Relaxed structures: Ca6GeO8

In Ca6GeO8, a fraction x of the Ca atoms was replaced by Sr. Every composition used one cell of 15 atoms with 6 of these sites, and the atoms and the lattice relaxed.

Ca6GeO8 (Fm-3m), relaxed in vdW-DF3-opt2 (Quantum ESPRESSO):
{"group": "Fm-3m", "cell": {"a": 9.404}, "sites": [["Ca", "24d", 0, 0.25, 0.25], ["Ge", "4a", 0, 0, 0], ["O", "8c", 0.25, 0.25, 0.25], ["O", "24e", 0, 0, 0.2116]]}

Sr2Ca4GeO8 (I4/mmm), relaxed in PBEsol (our DFT code):
{"group": "I4/mmm", "cell": {"a": 6.764, "c": 9.642}, "sites": [["Ca", "8f", 0.25, 0.25, 0.25], ["Ge", "2a", 0, 0, 0], ["O", "4d", 0, 0.5, 0.25], ["O", "4e", 0, 0, 0.2119], ["O", "8h", 0.2044, 0.2044, 0], ["Sr", "4c", 0, 0.5, 0]]}

Sr2Ca4GeO8 (I4/mmm), relaxed in vdW-DF3-opt2 (Quantum ESPRESSO):
{"group": "I4/mmm", "cell": {"a": 6.798, "c": 9.69}, "sites": [["Ca", "8f", 0.25, 0.25, 0.25], ["Ge", "2a", 0, 0, 0], ["O", "4d", 0, 0.5, 0.25], ["O", "4e", 0, 0, 0.2135], ["O", "8h", 0.205, 0.205, 0], ["Sr", "4c", 0, 0.5, 0]]}

Sr3Ca3GeO8 (C2/m), relaxed in PBEsol (our DFT code):
{"group": "C2/m", "cell": {"a": 9.654, "b": 9.675, "c": 6.783, "beta": 134.23}, "sites": [["Ca", "2c", 0, 0, 0.5], ["Ca", "4f", 0.25, 0.25, 0.5], ["Ge", "2a", 0, 0, 0], ["O", "4g", 0, 0.2052, 0], ["O", "4h", 0, 0.2444, 0.5], ["O", "4i", 0.1976, 0, 0.991], ["O", "4i", 0.2051, 0, 0.4185], ["Sr", "2d", 0, 0.5, 0.5], ["Sr", "4e", 0.25, 0.25, 0]]}

Sr3Ca3GeO8 (C2/m), relaxed in vdW-DF3-opt2 (Quantum ESPRESSO):
{"group": "C2/m", "cell": {"a": 9.707, "b": 9.726, "c": 6.818, "beta": 134.24}, "sites": [["Ca", "2c", 0, 0, 0.5], ["Ca", "4f", 0.25, 0.25, 0.5], ["Ge", "2a", 0, 0, 0], ["O", "4g", 0, 0.206, 0], ["O", "4h", 0, 0.2443, 0.5], ["O", "4i", 0.1979, 0, 0.9907], ["O", "4i", 0.2063, 0, 0.4212], ["Sr", "2d", 0, 0.5, 0.5], ["Sr", "4e", 0.25, 0.25, 0]]}

Sr5CaGeO8 (Immm), relaxed in PBEsol (our DFT code):
{"group": "Immm", "cell": {"a": 6.923, "b": 7.053, "c": 9.843}, "sites": [["Ca", "2b", 0, 0.5, 0.5], ["Ge", "2a", 0, 0, 0], ["O", "4i", 0, 0, 0.2002], ["O", "4j", 0, 0.5, 0.2557], ["O", "8n", 0.2078, 0.1997, 0], ["Sr", "2d", 0, 0.5, 0], ["Sr", "8k", 0.25, 0.25, 0.25]]}

Sr5CaGeO8 (Immm), relaxed in vdW-DF3-opt2 (Quantum ESPRESSO):
{"group": "Immm", "cell": {"a": 6.96, "b": 7.093, "c": 9.9}, "sites": [["Ca", "2b", 0, 0.5, 0.5], ["Ge", "2a", 0, 0, 0], ["O", "4i", 0, 0, 0.2007], ["O", "4j", 0, 0.5, 0.2558], ["O", "8n", 0.209, 0.2005, 0], ["Sr", "2d", 0, 0.5, 0], ["Sr", "8k", 0.25, 0.25, 0.25]]}

Sr6GeO8 (Fm-3m), relaxed in vdW-DF3-opt2 (Quantum ESPRESSO):
{"group": "Fm-3m", "cell": {"a": 10.02}, "sites": [["Ge", "4a", 0, 0, 0], ["O", "8c", 0.25, 0.25, 0.25], ["O", "24e", 0, 0, 0.2019], ["Sr", "24d", 0, 0.25, 0.25]]}
